Relaxed structures: Ru

In pure Ru, one Ru atom in 27 was replaced by Co, Ni or Zn. All runs used one cell of 27 atoms, in which the atoms and the lattice relaxed.

Ni substituting for Ru in Ru (Fm-3m), 1 in 27, relaxed in PBEsol:
{"group": "Fm-3m", "cell": {"a": 11.279}, "sites": [["Ni", "4a", 0, 0, 0], ["Ru", "24e", 0, 0, 0.3331], ["Ru", "32f", 0.1665, 0.1665, 0.3335], ["Ru", "48h", 0, 0.167, 0.167]]}

Zn substituting for Ru in Ru (Fm-3m), 1 in 27, relaxed in PBEsol:
{"group": "Fm-3m", "cell": {"a": 11.309}, "sites": [["Ru", "24e", 0, 0, 0.333], ["Ru", "32f", 0.1665, 0.1665, 0.3335], ["Ru", "48h", 0, 0.1694, 0.1694], ["Zn", "4a", 0, 0, 0]]}

Zn substituting for Ru in Ru (Fm-3m), 1 in 27, relaxed in r2SCAN:
{"group": "Fm-3m", "cell": {"a": 11.359}, "sites": [["Ru", "24e", 0, 0, 0.3329], ["Ru", "32f", 0.1664, 0.1664, 0.3336], ["Ru", "48h", 0, 0.1696, 0.1696], ["Zn", "4a", 0, 0, 0]]}
